Relaxed structures: CoNi3B2

Films of CoNi3B2 with (110) faces were cut to different thicknesses. Each has the bulk's composition, and bare surfaces. Indices refer to the conventional cell of the ordered crystal (Fmm2). On the tetragonal axes of the simpler crystal in which Co and Ni aren't told apart, (110) is of the type {112}. The in-plane lattice was held at the bulk's, and all atoms relaxed.

The (110) surface of CoNi3B2 (Fmm2), 5.4 Å film, spin-polarized, relaxed in PBE (VASP):
18
Lattice="7.0429 0 0 0 4.107 0 0 0 17.8556" pbc="T T F"
Ni 3.507 2.226 6.599
Ni 5.835 1.061 7.15
Co 1.217 1.065 7.2
B 1.836 3.194 7.192
B 5.198 3.182 7.23
Ni 3.524 0.169 7.726
Ni 7.038 3.163 8.117
B 1.716 0.131 8.928
B 5.296 0.131 8.928
Ni 2.369 2.184 8.928
Co 4.738 2.184 8.928
Ni 7.038 1.206 9.738
Ni 3.524 0.093 10.129
B 5.198 1.186 10.626
B 1.836 1.175 10.663
Co 1.217 3.304 10.655
Ni 5.835 3.307 10.706
Ni 3.507 2.143 11.257
